Relaxed structures: AgCu2Sn

Films of AgCu2Sn with (010) faces were cut to different thicknesses. Each has the bulk's composition, and bare surfaces. Indices refer to the conventional cell of the ordered crystal (P21/m). The in-plane lattice was held at the bulk's, and all atoms relaxed.

AgCu2Sn (P21/m), relaxed in LDA:
{"group": "P2_1/m", "cell": {"a": 4.841, "b": 4.346, "c": 5.628, "beta": 91.89}, "sites": [["Ag", "2e", 0.1794, 0.25, 0.0048], ["Cu", "2e", 0.1402, 0.25, 0.5068], ["Cu", "2e", 0.3012, 0.75, 0.7461], ["Sn", "2e", 0.3478, 0.75, 0.2797]]}

The (010) surface of AgCu2Sn (P21/m), 4.3 Å film, relaxed in LDA:
8
Lattice="5.6295 0.0003 0 -0.1595 4.8377 0 0 0 15.1732" pbc="T T F"
Sn 4 3.214 6.332
Ag 0.052 0.842 6.43
Cu 2.73 0.746 6.619
Cu 1.306 3.29 6.666
Cu 4.164 1.548 8.507
Cu 2.74 4.092 8.555
Ag 5.418 3.996 8.743
Sn 1.47 1.624 8.841

The (010) surface of AgCu2Sn (P21/m), 6.5 Å film, relaxed in LDA:
12
Lattice="5.6295 0.0003 0 -0.1595 4.8377 0 0 0 17.3464" pbc="T T F"
Sn 3.971 3.15 6.302
Ag 0.007 0.845 6.417
Cu 2.858 0.678 6.642
Cu 1.301 3.393 6.634
Cu 4.155 1.561 8.673
Sn 1.479 1.661 8.673
Ag 5.354 3.997 8.673
Cu 2.721 4.079 8.673
Cu 2.858 0.678 10.704
Cu 1.301 3.393 10.713
Ag 0.007 0.845 10.93
Sn 3.971 3.15 11.044

The (010) surface of AgCu2Sn (P21/m), 8.7 Å film, relaxed in LDA:
16
Lattice="5.6295 0.0003 0 -0.1595 4.8377 0 0 0 19.5196" pbc="T T F"
Sn 3.986 3.156 6.333
Ag 0.005 0.835 6.413
Cu 2.895 0.65 6.636
Cu 1.315 3.428 6.617
Sn 1.503 1.678 8.583
Cu 4.161 1.521 8.683
Ag 5.406 3.968 8.686
Cu 2.71 4.107 8.736
Cu 2.76 0.731 10.783
Ag 0.064 0.87 10.834
Cu 1.309 3.317 10.836
Sn 3.967 3.16 10.936
Cu 4.155 1.41 12.903
Cu 2.575 4.188 12.884
Ag 5.465 4.003 13.107
Sn 1.484 1.682 13.186
